Relaxed structures: VRuIrGa

Films of VRuIrGa with (110) faces were cut to different thicknesses. Each has the bulk's composition, and bare surfaces. The in-plane lattice was held at the bulk's, and all atoms relaxed.

VRuIrGa (F-43m), spin-polarized, relaxed in PBEsol (VASP):
{"group": "F-43m", "cell": {"a": 5.99}, "sites": [["Ga", "4b", 0, 0, 0.5], ["Ir", "4d", 0.25, 0.25, 0.75], ["Ru", "4c", 0.25, 0.25, 0.25], ["V", "4a", 0, 0, 0]]}

The (110) surface of VRuIrGa (F-43m), 4.2 Å film, spin-polarized, relaxed in r2SCAN (VASP):
8
Lattice="6.0202 0 0 0 4.2569 0 0 0 15.118" pbc="T T F"
Ga 0.035 2.128 6.207
Ir 1.545 0 6.608
Ru 4.539 0 6.578
V 2.911 2.128 6.717
V 5.921 0 8.401
Ru 1.529 2.128 8.54
Ir 4.555 2.128 8.51
Ga 3.045 0 8.911

The (110) surface of VRuIrGa (F-43m), 4.2 Å film, spin-polarized, relaxed in PBEsol (VASP):
8
Lattice="5.9903 0 0 0 4.2358 0 0 0 15.118" pbc="T T F"
Ga 0.028 2.118 6.196
Ir 1.541 0 6.604
Ru 4.515 0 6.588
V 2.901 2.118 6.729
V 5.896 0 8.389
Ru 1.52 2.118 8.53
Ir 4.536 2.118 8.514
Ga 3.023 0 8.922

The (110) surface of VRuIrGa (F-43m), 6.4 Å film, spin-polarized, relaxed in r2SCAN (VASP):
12
Lattice="6.0202 0 0 0 4.2569 0 0 0 17.2359" pbc="T T F"
Ga 0.033 2.128 6.185
Ir 1.511 0 6.611
Ru 4.569 0 6.614
V 2.948 2.128 6.613
Ga 3.023 0 8.618
V 5.97 0 8.618
Ru 1.455 2.128 8.618
Ir 4.543 2.128 8.618
Ir 1.511 0 10.625
Ru 4.569 0 10.621
V 2.948 2.128 10.622
Ga 0.033 2.128 11.051

The (110) surface of VRuIrGa (F-43m), 6.4 Å film, spin-polarized, relaxed in PBEsol (VASP):
12
Lattice="5.9903 0 0 0 4.2358 0 0 0 17.2359" pbc="T T F"
Ga 0.032 2.118 6.18
Ir 1.498 0 6.616
Ru 4.549 0 6.627
V 2.935 2.118 6.637
Ga 3.004 0 8.618
V 5.942 0 8.618
Ru 1.443 2.118 8.618
Ir 4.53 2.118 8.618
Ir 1.498 0 10.62
Ru 4.549 0 10.609
V 2.935 2.118 10.599
Ga 0.032 2.118 11.056

The (110) surface of VRuIrGa (F-43m), 8.5 Å film, spin-polarized, relaxed in r2SCAN (VASP):
16
Lattice="6.0202 0 0 0 4.2569 0 0 0 19.3539" pbc="T T F"
Ga 0.041 2.128 6.182
Ir 1.502 0 6.616
Ru 4.572 0 6.618
V 2.985 2.128 6.57
V 5.979 0 8.534
Ga 3.005 0 8.621
Ru 1.475 2.128 8.615
Ir 4.522 2.128 8.615
Ir 1.512 0 10.738
Ru 4.485 0 10.739
Ga 6.015 2.128 10.732
V 2.969 2.128 10.82
Ru 1.562 2.128 12.736
Ir 4.512 2.128 12.738
V 5.995 0 12.784
Ga 3.052 0 13.172

The (110) surface of VRuIrGa (F-43m), 8.5 Å film, spin-polarized, relaxed in PBEsol (VASP):
16
Lattice="5.9903 0 0 0 4.2358 0 0 0 19.3539" pbc="T T F"
Ga 0.055 2.118 6.159
Ir 1.521 0 6.61
Ru 4.581 0 6.636
V 2.925 2.118 6.63
V 5.936 0 8.533
Ga 2.987 0 8.63
Ru 1.46 2.118 8.608
Ir 4.498 2.118 8.614
Ir 1.503 0 10.74
Ru 4.455 0 10.746
Ga 5.982 2.118 10.723
V 2.941 2.118 10.821
V 5.92 0 12.724
Ru 1.586 2.118 12.718
Ir 4.516 2.118 12.744
Ga 3.05 0 13.195
